Crystal record: HfWGa (Imma)

This crystal was derived from HfVGa (Imma) by replacing V by W.

We optimised the atoms and lattice with plane-wave r2SCAN, keeping the symmetry. For comparison we relaxed it with the hybrid HSE06.

Computing times, on virtual CPUs of a shared Intel Xeon server
Method | k-points | One run
r2SCAN | 10×10×10 | 2.8 min on 1 CPU
r2SCAN+SOC | 10×10×10 | 3.1 min on 4 CPUs
HISS | 8×8×8 | 83 s on 8 CPUs
HSE06 | 8×8×8 | 85 s on 8 CPUs
One run is the wall time to compute the 6-atom cell from scratch, at fixed geometry with those k-points, plus any analysis of its bands, orbitals and charges, which differs between methods.

The plasma energy is the unscreened one, from the bands' slopes on the Fermi surface, which was sampled on a fine grid of its own, and not on the k-mesh. It is not the plasmon's energy, which is shifted by transitions between bands. Among metals that have been measured, Drude fits to optical data mostly come within 10% of such values for simple and noble metals. They are up to about 40% lower for transition metals and their compounds, and lower still for strongly correlated ones. The mean over directions is a root mean square. Spin-orbit coupling can matter with Hf and W: in tests on metals with 5d elements, it lowered the plasma energy by 5% typically and 17% at most. The resistivity is only the part that phonons cause in a perfect, ordered crystal, by the Boltzmann equation with harmonic phonons and no thermal expansion. In tests, half of 74 compounds measured 1.1 to 2 times r2SCAN's value, or 1.2 to 2.1 times PBEsol's, in part from their defects. A quarter measured more, carbides often several times as much, and a few about a third less than was computed. Spin-orbit coupling is left out, and can matter with Hf or W: in tests with Ta, W, Re, Ir and Pt, leaving it out put the resistivity 4 to 36% low. The mean over directions is the inverse of the mean conductivity, and is near a polycrystal's value. HSE06 tends to make a metal's bands too wide and its moments too large, so a GGA is often nearer to measurement.

The crystal is orthorhombic (Imma). Its primitive cell in JSON:
{"lattice_angstrom": [[-2.6411, 2.6226, 3.7545], [2.6411, -2.6226, 3.7545], [2.6411, 2.6226, -3.7545]], "species": ["W", "W", "Ga", "Ga", "Hf", "Hf"], "fractional": [[0.0, 0.5, 0.0], [0.0, 0.0, 0.5], [0.5, 0.0, 0.5], [0.0, 0.0, 0.0], [0.3686, 0.6186, 0.75], [0.6314, 0.3814, 0.25]]}

Property | Method and value
Formation energy (eV/atom) | r2SCAN gives −0.270, HSE06 gives −0.259
Volume per atom (Å³) | r2SCAN gives 17.34, HSE06 gives 17.44
Resistivity from phonons at 300 K (mean over directions), in μΩ cm | r2SCAN gives 30.0
Drude plasma energy (mean over directions), in eV | r2SCAN gives 4.18

It has no band gap in r2SCAN, and the states at the Fermi level are mainly Hf d and W d. It has none in HISS or HSE06 either.

At 0 K, r2SCAN finds no imaginary vibration in a supercell of 48 atoms.